Computed properties of Pb5Mg5Se8Te2 (Cm)

Pb5Mg5Se8Te2 was modelled from Pb5Zn5Se8Te2 (Cm; itself made from Zn5Se4Te by substitution) by replacing Zn by Mg.

PBEsol: plane-wave DFT (VASP), gave the structure
HSE06: hybrid DFT (VASP), at the PBEsol geometry

Computing times, on virtual CPUs of a shared Intel Xeon server
Method | k-points | One run
PBEsol (VASP) | 5×2×5 | 3.5 min on 4 CPUs
HSE06 (VASP) | 3×1×3 | 9.3 min on 2 CPUs
One run is the wall time to compute the 20-atom cell from scratch, at fixed geometry with those k-points, plus any analysis of its bands, orbitals and charges, which differs between methods.

An atom moved by 2.2 Å as the cell relaxed, so its bonds may not be those that it was built with. The cell's proportions changed by 32% as it relaxed. Spin-orbit coupling is left out of the properties listed below, though the crystal holds Pb and Te.

The crystal is monoclinic (Cm). Its primitive cell in extended XYZ format, in Å:
20
Lattice="0 4.2918 0 -0.873 0 9.619 14.1355 -2.1459 -0.1021" pbc="T T T"
Mg 11.408 0 6.478
Mg 1.22 2.146 7.533
Mg 7.904 2.146 4.501
Mg 0.049 0 4.504
Mg 2.843 2.146 2.245
Se 10.261 0 8.858
Se 12.899 2.146 6.623
Se 1.501 2.146 4.598
Se 2.601 0 7.903
Se 9.267 0 5.014
Se 12.217 2.146 2.789
Se 1.104 2.146 0.365
Se 4.298 0 2.298
Te 5.87 2.146 6.426
Te 7.777 2.146 1.522
Pb 3.96 0 5.431
Pb 8.416 2.146 8.426
Pb 13.376 2.146 0.106
Pb 5.928 0 0.04
Pb 10.382 0 2.296

Method | Band gap (eV) | Formation energy (eV/atom) | Volume per atom (Å³) | Harmonic-mean electron mass (m_e)
PBEsol | 0.84 | −0.719 | 29.16 | 0.688
HSE06 | 1.35 | n/a | n/a | n/a

In PBEsol the gap is indirect; the valence edge is mainly Se p and Pb s. mBJ in the program VASP has no result, as it failed a test of convergence. The machine-learned potential MACE-MPA-0 has no result, as it relaxes the crystal to another structure.